Relaxed structures: S

In pure S, every S atom was replaced by Se or Te. Each began in the structure of S, and the atoms and the lattice relaxed within its symmetry.

S (C2221), relaxed in r2SCAN+D3(BJ) (VASP):
{"group": "C222_1", "cell": {"a": 5.243, "b": 7.918, "c": 4.772}, "sites": [["S", "8c", 0.1684, 0.0972, 0.657]]}

S (C2221), relaxed in rev-vdW-DF2 (Quantum ESPRESSO):
{"group": "C222_1", "cell": {"a": 5.175, "b": 8.185, "c": 4.614}, "sites": [["S", "8c", 0.1776, 0.0982, 0.6695]]}

Se (C2221), relaxed in r2SCAN+D3(BJ) (VASP):
{"group": "C222_1", "cell": {"a": 5.481, "b": 8.532, "c": 5.024}, "sites": [["Se", "8c", 0.1926, 0.1045, 0.6685]]}

Se (C2221), relaxed in rev-vdW-DF2 (Quantum ESPRESSO) (doubtful: it relaxed to a cell whose proportions differ from the given one's by over 8%):
{"group": "C222_1", "cell": {"a": 5.415, "b": 8.876, "c": 4.783}, "sites": [["Se", "8c", 0.2007, 0.1069, 0.672]]}

Te (Cmmm), relaxed in r2SCAN+D3(BJ) (VASP) (doubtful: the cell's symmetry or starting geometry may have kept it from a lower structure):
{"group": "Cmmm", "cell": {"a": 4.361, "b": 4.634, "c": 3.142}, "sites": [["Te", "2c", 0, 0.5, 0.5]]}

Te (Cmmm), relaxed in rev-vdW-DF2 (Quantum ESPRESSO):
{"group": "Cmmm", "cell": {"a": 4.392, "b": 4.643, "c": 3.165}, "sites": [["Te", "2c", 0, 0.5, 0.5]]}

Te (Cmmm), relaxed in LDA (GPAW):
{"group": "Cmmm", "cell": {"a": 4.277, "b": 4.58, "c": 3.102}, "sites": [["Te", "2c", 0, 0.5, 0.5]]}
